Relaxed structures: Cs2HgO2

In Cs2HgO2, every Cs atom was replaced by Na, K or Rb. Each began in the structure of Cs2HgO2, and the atoms and the lattice relaxed within its symmetry.

Cs2HgO2 (I4/mmm), relaxed in r2SCAN (VASP):
{"group": "I4/mmm", "cell": {"a": 4.423, "c": 14.607}, "sites": [["Cs", "4e", 0, 0, 0.3356], ["Hg", "2a", 0, 0, 0], ["O", "4e", 0, 0, 0.1359]]}

Cs2HgO2 (I4/mmm), relaxed in LDA (CP2K):
{"group": "I4/mmm", "cell": {"a": 4.307, "c": 14.202}, "sites": [["Cs", "4e", 0, 0, 0.3375], ["Hg", "2a", 0, 0, 0], ["O", "4e", 0, 0, 0.1376]]}

Na2HgO2 (I4/mmm), relaxed in LDA (CP2K):
{"group": "I4/mmm", "cell": {"a": 3.299, "c": 13.081}, "sites": [["Hg", "2a", 0, 0, 0], ["Na", "4e", 0, 0, 0.3245], ["O", "4e", 0, 0, 0.1502]]}

K2HgO2 (I4/mmm), relaxed in PBE (GPAW):
{"group": "I4/mmm", "cell": {"a": 3.994, "c": 14.117}, "sites": [["Hg", "2a", 0, 0, 0], ["K", "4e", 0, 0, 0.3306], ["O", "4e", 0, 0, 0.1413]]}

K2HgO2 (I4/mmm), relaxed in LDA (CP2K):
{"group": "I4/mmm", "cell": {"a": 3.785, "c": 13.712}, "sites": [["Hg", "2a", 0, 0, 0], ["K", "4e", 0, 0, 0.3299], ["O", "4e", 0, 0, 0.1428]]}

Rb2HgO2 (I4/mmm), relaxed in PBE (GPAW):
{"group": "I4/mmm", "cell": {"a": 4.245, "c": 14.396}, "sites": [["Hg", "2a", 0, 0, 0], ["O", "4e", 0, 0, 0.1385], ["Rb", "4e", 0, 0, 0.3336]]}

Rb2HgO2 (I4/mmm), relaxed in r2SCAN (VASP):
{"group": "I4/mmm", "cell": {"a": 4.134, "c": 14.325}, "sites": [["Hg", "2a", 0, 0, 0], ["O", "4e", 0, 0, 0.1386], ["Rb", "4e", 0, 0, 0.3326]]}

Rb2HgO2 (I4/mmm), relaxed in LDA (CP2K):
{"group": "I4/mmm", "cell": {"a": 4.024, "c": 14.01}, "sites": [["Hg", "2a", 0, 0, 0], ["O", "4e", 0, 0, 0.1397], ["Rb", "4e", 0, 0, 0.3327]]}

Rb2HgO2 (I4/mmm), held on the lattice of Cs2HgO2, relaxed in PBE (GPAW):
{"group": "I4/mmm", "cell": {"a": 4.547, "c": 14.604}, "sites": [["Hg", "2a", 0, 0, 0], ["O", "4e", 0, 0, 0.1373], ["Rb", "4e", 0, 0, 0.3324]]}

Rb2HgO2 (I4/mmm), held on the lattice of Cs2HgO2, relaxed in r2SCAN (VASP):
{"group": "I4/mmm", "cell": {"a": 4.423, "c": 14.609}, "sites": [["Hg", "2a", 0, 0, 0], ["O", "4e", 0, 0, 0.1369], ["Rb", "4e", 0, 0, 0.3326]]}

Rb2HgO2 (I4/mmm), held on the lattice of Cs2HgO2, relaxed in LDA (CP2K):
{"group": "I4/mmm", "cell": {"a": 4.307, "c": 14.2}, "sites": [["Hg", "2a", 0, 0, 0], ["O", "4e", 0, 0, 0.1387], ["Rb", "4e", 0, 0, 0.3331]]}
